Relaxed structures: Mg2H2O3

Sheets with different numbers of (0001) layers were taken from layered Mg2H2O3, stacked as in the bulk. Each sheet stands free in vacuum, and its atoms and in-plane lattice relaxed.

Mg2H2O3 (P-3m1), relaxed in PBE+D3(BJ) (VASP):
{"group": "P-3m1", "cell": {"a": 3.06, "c": 7.253}, "sites": [["H", "2d", "1/3", "2/3", 0.5534], ["Mg", "2d", "1/3", "2/3", 0.1677], ["O", "1a", 0, 0, 0], ["O", "2d", "1/3", "2/3", 0.6869]]}

A sheet of Mg2H2O3 (P-3m1), 1 layer, relaxed in PBE+D3(BJ) (VASP):
7
Lattice="3.0663 0 0 -1.5331 2.6555 0 0 0 19.4787" pbc="T T F"
H 0 1.77 6.507
O 0 1.77 7.472
Mg 1.533 0.885 8.518
O 0 0 9.739
Mg 0 1.77 10.96
O 1.533 0.885 12.007
H 1.533 0.885 12.972

A sheet of Mg2H2O3 (P-3m1), 2 layers, relaxed in PBE+D3(BJ) (VASP):
14
Lattice="3.0627 0 0 -1.5313 2.6524 0 0 0 26.7321" pbc="T T F"
H 0 1.768 6.499
O 0 1.768 7.463
Mg 1.531 0.884 8.511
O 0 0 9.731
Mg 0 1.768 10.949
O 1.531 0.884 12.004
H 1.531 0.884 12.972
H 0 1.768 13.76
O 0 1.768 14.729
Mg 1.531 0.884 15.783
O 0 0 17.001
Mg 0 1.768 18.221
O 1.531 0.884 19.269
H 1.531 0.884 20.233

A sheet of Mg2H2O3 (P-3m1), 3 layers, relaxed in PBE+D3(BJ) (VASP):
21
Lattice="3.0616 0 0 -1.5308 2.6515 0 0 0 33.9855" pbc="T T F"
H 0 1.768 6.498
O 0 1.768 7.462
Mg 1.531 0.884 8.51
O 0 0 9.731
Mg 0 1.768 10.949
O 1.531 0.884 12.003
H 1.531 0.884 12.972
H 0 1.768 13.753
O 0 1.768 14.722
Mg 1.531 0.884 15.776
O 0 0 16.993
Mg 0 1.768 18.21
O 1.531 0.884 19.264
H 1.531 0.884 20.232
H 0 1.768 21.014
O 0 1.768 21.982
Mg 1.531 0.884 23.037
O 0 0 24.255
Mg 0 1.768 25.475
O 1.531 0.884 26.523
H 1.531 0.884 27.488
